Crystal record: RbCsZnO2 (I4mm)

This crystal was derived from RbKCdO2 (I4mm) by replacing Cd by Zn, then replacing K by Cs.

HSE06: hybrid DFT (our DFT code), gave the structure
G0W0@HSE06: many-body GW (VASP), at the HSE06 geometry
r2SCAN: meta-GGA DFT (our DFT code), relaxed for itself

Computing times, on virtual CPUs of a shared AMD EPYC server
Method | k-points | One run
HSE06 (our DFT code) | 9×9×9 | 44 s on 8 CPUs
HSE06 (VASP) | 4×4×4 | not given
r2SCAN (our DFT code) | 9×9×9 | 63 s on 1 CPU
r2SCAN+D3(BJ) (our DFT code) | 9×9×9 | 37 s on 1 CPU
HISS (our DFT code) | 5×5×5 | 33 s on 2 CPUs
G0W0@HSE06 (VASP) | 3×3×3 | not given
evGW0@r2SCAN (VASP) | 3×3×3 | not given
G0W0+BSE (VASP) | 7×7×7 | not given
One run is the wall time to compute the 5-atom cell from scratch, at fixed geometry with those k-points, plus any analysis of its bands, orbitals and charges, which differs between methods. Semilocal runs correct the energies, forces and stresses of HSE06 (VASP) for a coarse k-mesh, and a single run's time leaves them out. The time of a method with +BSE in its name includes its semilocal bands and screening, but not the run whose gap it borrows.

The G0W0@HSE06 gap is rough, as its basis and k-mesh aren't fully converged.

Property | HSE06 | G0W0@HSE06 | r2SCAN
Band gap (eV) | 3.34 | 4.37 | 2.44
Formation energy (eV/atom) | −1.228 | n/a | −1.394
Volume per atom (Å³) | 25.63 | n/a | 25.04
Harmonic-mean electron mass (m_e) | n/a | n/a | 0.548

In HSE06 the gap is nearly direct; the valence edge is mainly O p; the conduction edge is mainly Zn d and O p. The self-consistent evGW0@r2SCAN in the program VASP gives a band gap of 4.35 eV. BLYP in the program VASP disagrees on the volume per atom, giving 27.93 Å³. Excitons were added by the Bethe-Salpeter equation (G0W0+BSE, in VASP), on r2SCAN bands moved rigidly to the gap of G0W0@HSE06. In tests, such excitons' binding energies lay 10 to 90% above those of published calculations. The ions are held still. In a polar crystal their screening weakens the real binding, at times severalfold if it is well under 1 eV. The equation's k-mesh and limited bands can put its refractive index 5% off, or 10% near the absorption edge. Too narrow a borrowed gap puts the excitons too low by as much, and an index too high. In G0W0+BSE, the lowest direct exciton's binding energy is 1.28 eV and the mean refractive index at 589 nm is 1.75. The binding energy counts from the smallest direct gap, and that exciton is dark or weak.

At 0 K, PBEsol in our DFT code finds no imaginary vibration at the zone centre.

data_RbCsZnO2
_symmetry_space_group_name_H-M 'I4mm'
_symmetry_Int_Tables_number 107
_cell_length_a 4.321
_cell_length_b 4.321
_cell_length_c 13.73
_cell_angle_alpha 90
_cell_angle_beta 90
_cell_angle_gamma 90
loop_
_atom_site_label
_atom_site_fract_x
_atom_site_fract_y
_atom_site_fract_z
O1 0 0 0.4569
O2 0 0 0.2027
Cs1 0 0 0.6665
Rb1 0 0 0.9932
Zn1 0 0 0.3298

Cs has 5 O at 2.88 to 3.10 Å; Rb has 5 O at 2.88 to 3.10 Å.